Relaxed structures: Ge7Si

In Ge7Si, one Si atom in 4 was replaced by B or Mn. All runs used one cell of 32 atoms, in which the atoms and the lattice relaxed.

B substituting for Si in Ge7Si (P3m1), 1 in 4, relaxed in PBEsol (GPAW):
{"group": "P3m1", "cell": {"a": 7.892, "c": 12.999}, "sites": [["B", "1a", 0, 0, 0.0936], ["Ge", "1a", 0, 0, 0.4068], ["Ge", "1a", 0, 0, 0.5931], ["Ge", "1a", 0, 0, 0.9309], ["Ge", "1b", "1/3", "2/3", 0.6582], ["Ge", "1b", "1/3", "2/3", 0.8469], ["Ge", "1c", "2/3", "1/3", 0.1493], ["Ge", "1c", "2/3", "1/3", 0.3389], ["Ge", "3d", 0.0015, 0.5008, 0.4036], ["Ge", "3d", 0.1515, 0.303, 0.1453], ["Ge", "3d", 0.165, 0.3299, 0.3361], ["Ge", "3d", 0.3257, 0.1629, 0.8495], ["Ge", "3d", 0.3321, 0.166, 0.6599], ["Ge", "3d", 0.5001, 0.0003, 0.5923], ["Ge", "3d", 0.5009, 0.0019, 0.9119], ["Si", "3d", 0.0045, 0.5022, 0.0954]]}

Mn substituting for Si in Ge7Si (P3m1), 1 in 4, spin-polarized, relaxed in PBEsol (GPAW):
{"group": "P3m1", "cell": {"a": 8.002, "c": 13.02}, "sites": [["Ge", "1a", 0, 0, 0.4033], ["Ge", "1a", 0, 0, 0.5917], ["Ge", "1a", 0, 0, 0.9173], ["Ge", "1b", "1/3", "2/3", 0.6572], ["Ge", "1b", "1/3", "2/3", 0.847], ["Ge", "1c", "2/3", "1/3", 0.1516], ["Ge", "1c", "2/3", "1/3", 0.342], ["Ge", "3d", 0.0001, 0.5, 0.5936], ["Ge", "3d", 0.0001, 0.5001, 0.405], ["Ge", "3d", 0.1672, 0.3344, 0.3394], ["Ge", "3d", 0.1674, 0.3349, 0.1487], ["Ge", "3d", 0.3316, 0.1658, 0.8477], ["Ge", "3d", 0.3321, 0.166, 0.6572], ["Ge", "3d", 0.5003, 0.0005, 0.9102], ["Mn", "1a", 0, 0, 0.1023], ["Si", "3d", 0.0009, 0.5005, 0.0941]]}
